Relaxed structures: TiPtSi2

In TiPtSi2, every Pt atom was replaced by Ni or Pd. Each began in the structure of TiPtSi2, and the atoms and the lattice relaxed within its symmetry.

TiPtSi2 (Pmmm), unstable to distortion according to a learned potential, relaxed in AM05 (Quantum ESPRESSO):
{"group": "Pmmm", "cell": {"a": 3.469, "b": 3.877, "c": 4.112}, "sites": [["Pt", "1h", 0.5, 0.5, 0.5], ["Si", "1c", 0, 0, 0.5], ["Si", "1e", 0, 0.5, 0], ["Ti", "1b", 0.5, 0, 0]]}

TiPdSi2 (Pmmm), relaxed in PBEsol (VASP):
{"group": "Pmmm", "cell": {"a": 3.503, "b": 3.963, "c": 3.984}, "sites": [["Pd", "1h", 0.5, 0.5, 0.5], ["Si", "1c", 0, 0, 0.5], ["Si", "1e", 0, 0.5, 0], ["Ti", "1b", 0.5, 0, 0]]}

TiPdSi2 (Pmmm), relaxed in AM05 (Quantum ESPRESSO):
{"group": "Pmmm", "cell": {"a": 3.498, "b": 3.961, "c": 3.975}, "sites": [["Pd", "1h", 0.5, 0.5, 0.5], ["Si", "1c", 0, 0, 0.5], ["Si", "1e", 0, 0.5, 0], ["Ti", "1b", 0.5, 0, 0]]}

TiPdSi2 (Pmmm), relaxed in r2SCAN (VASP):
{"group": "Pmmm", "cell": {"a": 3.545, "b": 3.922, "c": 4.044}, "sites": [["Pd", "1h", 0.5, 0.5, 0.5], ["Si", "1c", 0, 0, 0.5], ["Si", "1e", 0, 0.5, 0], ["Ti", "1b", 0.5, 0, 0]]}

TiNiSi2 (Pmmm), held on the lattice of TiPtSi2, spin-polarized, relaxed in PBEsol (VASP):
{"group": "Pmmm", "cell": {"a": 3.478, "b": 3.864, "c": 4.144}, "sites": [["Ni", "1h", 0.5, 0.5, 0.5], ["Si", "1c", 0, 0, 0.5], ["Si", "1e", 0, 0.5, 0], ["Ti", "1b", 0.5, 0, 0]]}

TiNiSi2 (Pmmm), held on the lattice of TiPtSi2, spin-polarized, relaxed in AM05 (Quantum ESPRESSO):
{"group": "Pmmm", "cell": {"a": 3.469, "b": 3.877, "c": 4.112}, "sites": [["Ni", "1h", 0.5, 0.5, 0.5], ["Si", "1c", 0, 0, 0.5], ["Si", "1e", 0, 0.5, 0], ["Ti", "1b", 0.5, 0, 0]]}

TiNiSi2 (Pmmm), held on the lattice of TiPtSi2, spin-polarized, relaxed in r2SCAN (VASP):
{"group": "Pmmm", "cell": {"a": 3.527, "b": 3.794, "c": 4.229}, "sites": [["Ni", "1h", 0.5, 0.5, 0.5], ["Si", "1c", 0, 0, 0.5], ["Si", "1e", 0, 0.5, 0], ["Ti", "1b", 0.5, 0, 0]]}
